Relaxed structures: GaAlSe3

Biaxial strain was applied to GaAlSe3 in the (001) plane. Positive strain is tensile. Indices refer to the conventional cell of the ordered crystal (C2/m). The atoms and the rest of the lattice relaxed, so that the only stress is the imposed one.

GaAlSe3 (C2/m), -1% biaxial strain in the (001) plane, relaxed in PBE (GPAW):
{"group": "C2/m", "cell": {"a": 16.279, "b": 3.819, "c": 7.499, "beta": 102.6}, "sites": [["Al", "4i", 0.1643, 0.5, 0.3194], ["Ga", "4i", 0.0873, 0, 0.8131], ["Se", "4i", 0.0033, 0.5, 0.2592], ["Se", "4i", 0.1715, 0, 0.5634], ["Se", "4i", 0.1837, 0, 0.1113]]}

GaAlSe3 (C2/m), +1% biaxial strain in the (001) plane, relaxed in PBE (GPAW):
{"group": "C2/m", "cell": {"a": 16.608, "b": 3.896, "c": 7.438, "beta": 103.0}, "sites": [["Al", "4i", 0.1629, 0.5, 0.3177], ["Ga", "4i", 0.0854, 0, 0.8062], ["Se", "4i", 0.0032, 0.5, 0.2579], ["Se", "4i", 0.1728, 0, 0.5634], ["Se", "4i", 0.1805, 0, 0.109]]}

GaAlSe3 (C2/m), +2% biaxial strain in the (001) plane, relaxed in PBE (GPAW):
{"group": "C2/m", "cell": {"a": 16.772, "b": 3.935, "c": 7.414, "beta": 103.22}, "sites": [["Al", "4i", 0.162, 0.5, 0.317], ["Ga", "4i", 0.0846, 0, 0.8027], ["Se", "4i", 0.003, 0.5, 0.2576], ["Se", "4i", 0.1734, 0, 0.5635], ["Se", "4i", 0.1787, 0, 0.1082]]}

GaAlSe3 (C2/m), +2% biaxial strain in the (001) plane, other dimensions held, relaxed in PBE (GPAW):
{"group": "C2/m", "cell": {"a": 16.772, "b": 3.935, "c": 7.473, "beta": 103.06}, "sites": [["Al", "4i", 0.1621, 0.5, 0.3179], ["Ga", "4i", 0.0851, 0, 0.8044], ["Se", "4i", 0.0025, 0.5, 0.2577], ["Se", "4i", 0.1735, 0, 0.5638], ["Se", "4i", 0.1784, 0, 0.1093]]}
